Relaxed structures: K3ClI2

One point defect at a time was put into strained K3ClI2: Cl vacancy; I vacancy; O interstitial. The perfect cell has 24 atoms. Its lattice was held, and the atoms relaxed.

K3ClI2 (C2/m), under +2.4% of biaxial strain in the (11-20) plane (on the ordered crystal's own axes), relaxed in PBEsol (our DFT code):
{"group": "C2/m", "cell": {"a": 8.429, "b": 4.661, "c": 12.069, "beta": 90.0}, "sites": [["Cl", "2c", 0, 0, 0.5], ["I", "4i", 0.1688, 0.5, 0.8212], ["K", "2a", 0, 0, 0], ["K", "4i", 0.1623, 0.5, 0.3575]]}

K3ClI2 (C2/m), under +2.4% of biaxial strain in the (11-20) plane (on the ordered crystal's own axes), relaxed in LDA (CP2K):
{"group": "C2/m", "cell": {"a": 8.429, "b": 4.465, "c": 12.069, "beta": 90.0}, "sites": [["Cl", "2c", 0, 0, 0.5], ["I", "4i", 0.1707, 0.5, 0.8214], ["K", "2a", 0, 0, 0], ["K", "4i", 0.1585, 0.5, 0.3572]]}

A neutral Cl vacancy in K3ClI2 (C2/m), under +2.4% of biaxial strain in the (11-20) plane (on the ordered crystal's own axes), 24-atom cell, spin-polarized, relaxed in PBEsol (our DFT code):
{"group": "C2/m", "cell": {"a": 16.858, "b": 9.321, "c": 14.721, "beta": 124.93}, "sites": [["Cl", "2d", 0, 0.5, 0.5], ["Cl", "4f", 0.25, 0.25, 0.5], ["I", "4i", 0.1725, 0, 0.1736], ["I", "4i", 0.1736, 0.5, 0.1797], ["I", "8j", 0.0762, 0.2506, 0.8213], ["K", "4g", 0, 0.2525, 0], ["K", "4i", 0.0973, 0.5, 0.3579], ["K", "4i", 0.1012, 0, 0.352], ["K", "4i", 0.2497, 0.5, 0.0025], ["K", "8j", 0.1556, 0.2554, 0.6451]]}

A neutral Cl vacancy in K3ClI2 (C2/m), under +2.4% of biaxial strain in the (11-20) plane (on the ordered crystal's own axes), 24-atom cell, spin-polarized, relaxed in LDA (CP2K):
{"group": "C2/m", "cell": {"a": 16.858, "b": 8.931, "c": 14.721, "beta": 124.93}, "sites": [["Cl", "2d", 0, 0.5, 0.5], ["Cl", "4f", 0.25, 0.25, 0.5], ["I", "4i", 0.1737, 0.5, 0.1805], ["I", "4i", 0.1747, 0, 0.1705], ["I", "8j", 0.0752, 0.2499, 0.8221], ["K", "4g", 0, 0.2523, 0], ["K", "4i", 0.0985, 0.5, 0.3584], ["K", "4i", 0.105, 0, 0.3482], ["K", "4i", 0.2485, 0.5, 0.0039], ["K", "8j", 0.1538, 0.255, 0.6458]]}

A neutral I vacancy in K3ClI2 (C2/m), under +2.4% of biaxial strain in the (11-20) plane (on the ordered crystal's own axes), 24-atom cell, spin-polarized, relaxed in PBEsol (our DFT code):
23
Lattice="0 0 9.3215 0 -8.4291 4.6607 12.0689 0 -4.6607" pbc="T T T"
K 10.066 -1.417 -2.33
K 10.042 -5.637 0.027
I 7.902 -2.829 0
K 5.755 -0.019 -0.025
I 0.125 -4.213 2.33
K 5.729 -4.236 2.33
Cl 4.037 -1.395 2.33
K 10.067 -1.408 2.33
K 10.042 -5.637 4.634
I 0.145 -8.412 4.665
Cl 4.026 -5.613 4.658
K 2.301 -2.774 4.654
I 7.902 -2.829 4.66
K 5.755 -0.019 4.686
K 2.312 -6.99 6.991
I 7.901 -7.04 6.991
I 0.147 -4.201 6.991
K 5.733 -4.244 6.991
Cl 4.027 -1.408 6.991
I 0.145 -8.412 9.317
Cl 4.026 -5.613 9.324
K 2.301 -2.774 9.329
K 2.303 -6.987 11.652

A neutral I vacancy in K3ClI2 (C2/m), under +2.4% of biaxial strain in the (11-20) plane (on the ordered crystal's own axes), 24-atom cell, spin-polarized, relaxed in LDA (CP2K):
23
Lattice="0 0 8.9305 0 -8.4291 4.4653 12.0689 0 -4.4653" pbc="T T T"
K 10.118 -1.482 -2.233
K 10.056 -5.641 0.021
I 7.907 -2.844 0.001
K 5.742 -0.048 -0.02
I 0.151 -4.228 2.233
K 5.68 -4.199 2.233
Cl 4.025 -1.39 2.233
K 10.064 -1.407 2.233
K 10.056 -5.641 4.444
I 0.151 -8.405 4.468
Cl 4.015 -5.598 4.466
I 7.907 -2.844 4.465
K 2.298 -2.748 4.466
K 5.742 -0.048 4.485
I 7.901 -7.055 6.698
K 2.3 -6.947 6.698
K 5.734 -4.265 6.698
I 0.137 -4.179 6.698
Cl 4.027 -1.415 6.698
I 0.151 -8.405 8.928
Cl 4.015 -5.598 8.93
K 2.298 -2.748 8.93
K 2.315 -6.971 11.163

A neutral O interstitial in K3ClI2 (C2/m), under +2.4% of biaxial strain in the (11-20) plane (on the ordered crystal's own axes), 24-atom cell, relaxed in PBEsol (our DFT code):
25
Lattice="0 0 9.3215 0 -8.4291 4.6607 12.0689 0 -4.6607" pbc="T T T"
K 9.776 -1.429 -2.572
K 10.022 -5.561 0.047
I 7.855 -2.818 -0.037
K 5.694 -0.026 0.026
K 5.703 -4.322 2.275
I 7.922 -7.019 2.383
Cl 4.042 -1.455 2.378
K 9.945 -1.489 2.369
I 0.1 -3.925 2.523
I 0.133 -0.694 4.382
I 0.058 -8.364 4.613
I 7.804 -2.993 4.583
K 10.386 -5.794 4.722
Cl 4.028 -5.74 4.672
K 2.623 -3.024 4.738
K 5.76 -0.053 4.674
I 7.973 -7.076 6.996
K 5.754 -4.354 7.004
I 0.159 -4.093 6.987
Cl 4.042 -1.432 6.998
K 2.104 -6.971 7.206
Cl 4.036 -5.608 9.315
O 0.523 -7.242 9.402
K 2.286 -2.691 9.359
K 2.104 -6.958 11.474

A neutral O interstitial in K3ClI2 (C2/m), under +2.4% of biaxial strain in the (11-20) plane (on the ordered crystal's own axes), 24-atom cell, relaxed in LDA (CP2K):
25
Lattice="0 0 8.9305 0 -8.4291 4.4653 12.0689 0 -4.4653" pbc="T T T"
K 9.776 -1.397 -2.461
I 7.851 -2.824 -0.043
K 5.684 -0.055 0.035
K 10.002 -5.546 0.051
K 5.708 -4.346 2.182
I 7.911 -7.028 2.297
Cl 4.057 -1.504 2.284
K 9.95 -1.48 2.253
I 0.08 -3.895 2.412
I 0.177 -0.702 4.186
I 0.04 -8.325 4.401
I 7.82 -2.999 4.388
K 10.407 -5.829 4.537
Cl 4.014 -5.749 4.473
K 2.62 -3.037 4.548
K 5.754 -0.093 4.485
I 7.968 -7.101 6.709
K 5.768 -4.39 6.702
I 0.141 -4.072 6.714
Cl 4.053 -1.462 6.717
K 2.092 -6.909 6.882
Cl 4.036 -5.624 8.916
O 0.537 -7.193 8.996
K 2.274 -2.654 8.97
K 2.114 -6.914 10.998
